Computed properties of Cs3Bi3Se5S (Cm)

Cs3Bi3Se5S was built from CsBiSe2 (R3m) by replacing 16.7% of the Se by S in an ordered pattern.

Structure relaxed by r2SCAN in our DFT code. Also run on that structure: the hybrid HSE06 (our DFT code). Relaxed separately: PBEsol (our DFT code).

Computing times, on virtual CPUs of a shared AMD EPYC server
Method | k-points | One run
r2SCAN (our DFT code) | 4×4×3 | 1.9 min on 1 CPU
PBEsol (our DFT code) | 4×4×3 | 70 s on 1 CPU
r2SCAN+D4 (our DFT code) | 4×4×3 | 74 s on 1 CPU
OFR2 (VASP) | 4×4×3 | not given
HSE06 (our DFT code) | 3×3×2 | 81 s on 2 CPUs
One run is the wall time to compute the 12-atom cell from scratch, at fixed geometry with those k-points, plus any analysis of its bands, orbitals and charges, which differs between methods.

Spin-orbit coupling is left out of the properties listed below, though the crystal holds Bi. The formation energy's elemental references include the S8 molecule.

The crystal is monoclinic (Cm). Its primitive cell in POSCAR format:
Cs3Bi3Se5S
1.0
6.4552 3.7253 -0.0006
-6.4565 3.7277 0.0013
-2.1534 1.2433 8.4067
S Se Cs Bi
1 5 3 3
Direct
0 0.5633 0.312
0.3335 0.2335 0.299
0.6665 0.9001 0.299
0.3352 0.4368 0.6887
0.6648 0.1016 0.6887
0 0.7742 0.6851
0 0.9898 0.0034
0.3237 0.6651 0.0027
0.6763 0.3414 0.0027
0.3287 0.8306 0.4923
0.6713 0.5019 0.4923
0 0.1754 0.4927

Property | Method and value
Band gap (eV) | r2SCAN gives 1.34, HSE06 gives 1.61, PBEsol gives 0.99
Formation energy (eV/atom) | r2SCAN gives −0.897, PBEsol gives −0.783
Volume per atom (Å³) | r2SCAN gives 33.71, PBEsol gives 32.48
Bulk modulus (GPa) | PBEsol gives 35
Harmonic-mean electron mass (m_e) | r2SCAN gives 0.208
Mean electronic permittivity | r2SCAN gives 7.85

In r2SCAN the gap is nearly direct in this ordered cell; the valence edge is mainly Se p; the conduction edge is mainly Bi p.

At 0 K, r2SCAN finds no imaginary vibration at the zone centre.